Relaxed structures: ZnSnP2

Hydrostatic pressure was applied to ZnSnP2. The atoms and the lattice relaxed at each pressure.

ZnSnP2 (P-4m2), relaxed in LDA (GPAW):
{"group": "P-4m2", "cell": {"a": 3.949, "c": 5.538}, "sites": [["P", "2g", 0, 0.5, 0.2232], ["Sn", "1c", 0.5, 0.5, 0.5], ["Zn", "1a", 0, 0, 0]]}

ZnSnP2 (P-4m2), at 2 GPa, relaxed in r2SCAN (VASP):
{"group": "P-4m2", "cell": {"a": 3.97, "c": 5.581}, "sites": [["P", "2g", 0, 0.5, 0.2264], ["Sn", "1c", 0.5, 0.5, 0.5], ["Zn", "1a", 0, 0, 0]]}

ZnSnP2 (P-4m2), at 2 GPa, relaxed in PBEsol (VASP):
{"group": "P-4m2", "cell": {"a": 3.957, "c": 5.548}, "sites": [["P", "2g", 0, 0.5, 0.2239], ["Sn", "1c", 0.5, 0.5, 0.5], ["Zn", "1a", 0, 0, 0]]}

ZnSnP2 (P-4m2), at 2 GPa, relaxed in LDA (GPAW):
{"group": "P-4m2", "cell": {"a": 3.919, "c": 5.493}, "sites": [["P", "2g", 0, 0.5, 0.2226], ["Sn", "1c", 0.5, 0.5, 0.5], ["Zn", "1a", 0, 0, 0]]}

ZnSnP2 (P-4m2), at 4 GPa, relaxed in r2SCAN (VASP):
{"group": "P-4m2", "cell": {"a": 3.941, "c": 5.535}, "sites": [["P", "2g", 0, 0.5, 0.2256], ["Sn", "1c", 0.5, 0.5, 0.5], ["Zn", "1a", 0, 0, 0]]}

ZnSnP2 (P-4m2), at 4 GPa, relaxed in PBEsol (VASP):
{"group": "P-4m2", "cell": {"a": 3.928, "c": 5.503}, "sites": [["P", "2g", 0, 0.5, 0.2233], ["Sn", "1c", 0.5, 0.5, 0.5], ["Zn", "1a", 0, 0, 0]]}

ZnSnP2 (P-4m2), at 4 GPa, relaxed in LDA (GPAW):
{"group": "P-4m2", "cell": {"a": 3.892, "c": 5.452}, "sites": [["P", "2g", 0, 0.5, 0.222], ["Sn", "1c", 0.5, 0.5, 0.5], ["Zn", "1a", 0, 0, 0]]}

ZnSnP2 (P-4m2), at 8 GPa, relaxed in r2SCAN (VASP):
{"group": "P-4m2", "cell": {"a": 3.889, "c": 5.46}, "sites": [["P", "2g", 0, 0.5, 0.2245], ["Sn", "1c", 0.5, 0.5, 0.5], ["Zn", "1a", 0, 0, 0]]}

ZnSnP2 (P-4m2), at 8 GPa, relaxed in PBEsol (VASP):
{"group": "P-4m2", "cell": {"a": 3.877, "c": 5.425}, "sites": [["P", "2g", 0, 0.5, 0.2222], ["Sn", "1c", 0.5, 0.5, 0.5], ["Zn", "1a", 0, 0, 0]]}

ZnSnP2 (P-4m2), at 8 GPa, relaxed in LDA (GPAW):
{"group": "P-4m2", "cell": {"a": 3.844, "c": 5.38}, "sites": [["P", "2g", 0, 0.5, 0.221], ["Sn", "1c", 0.5, 0.5, 0.5], ["Zn", "1a", 0, 0, 0]]}
